Hexagonal Tb3Co8Sn4 from first principles

The starting structure is Materials Project mp-1208609.

VASP relaxed the atoms and the lattice in PBE, with PBE PAW potentials (Co, Sn_d, Tb_3), a 520 eV cutoff, Gaussian smearing of 0.1 eV and 4×4×4 k-points along the computed cell's own vectors. The spins are collinear and spin–orbit coupling is left out, so no moment has an orbital part. An atom's moment is the part within a sphere round it, so the atoms' moments needn't add up to the cell's. In a test, such moments on V to Ni lay typically 0.2 to 0.4 μB from measured ordered moments.

Computing times, on virtual CPUs of a shared Intel Xeon server
Method | k-points | Work | Runs | Total CPU time
PBE (VASP) | 4×4×4 | 1 cell of 30 atoms, relaxed | 2 | 2.7 h
A total includes any relaxation, mostly from another method's geometry, and further runs for band edges, spin states, other properties or references, whose cells and meshes can differ.

The 4f electrons of Tb are frozen in the core, as in Tb³⁺, so no computed moment includes theirs. By Hund's rules the free ion has 9 μB, from spin and orbit together, and a crystal's field can lower that. The PBE formation energy is against the pure elements, each relaxed by the same method, and has no fitted corrections. In a test on known compounds, such values lay typically 0.05 eV per atom from measured enthalpies, and over 0.18 in one case of ten. It doesn't show whether the crystal is stable against other compounds.

Net spin moment of the 30-atom cell, without the 4f electrons of Tb: PBE gives 14.60 μB
Formation energy: PBE gives −0.303 eV/atom
Volume: PBE gives 17.11 Å³ per atom

In PBE the state given has antiparallel spins that don't cancel, and no gap or one of under 0.1 eV. Its spins started with sizes of 2.5 μB on Co. The crystal was relaxed from a start with parallel spins. No other order was tried, so the true one is left open. The relaxation kept the symmetry of the atoms and their starting spins. Any distortions of under 0.02 Å were then averaged out.

The crystal is hexagonal, P63mc (No. 186), with a = 8.916 Å, c = 7.454 Å. These and the sites are of the conventional cell, and the computed one has 30 atoms.

Element | Site | Position | Spin moment in PBE, without the 4f electrons of Tb (μB)
Co | 2b | 1/3, 2/3, 0.0710 | −0.36
Co | 6c | 0.1946, 0.0973, 0.2606 | 1.25
Co | 6c | 0.1587, 0.3173, 0.4535 | 1.04
Co | 2a | 0, 0, 0.0060 | 1.35
Sn | 2b | 1/3, 2/3, 0.4490 | −0.02
Sn | 6c | 0.1712, 0.3425, 0.0809 | −0.02
Tb | 6c | 0.5295, 0.0589, 0.2847 | −0.10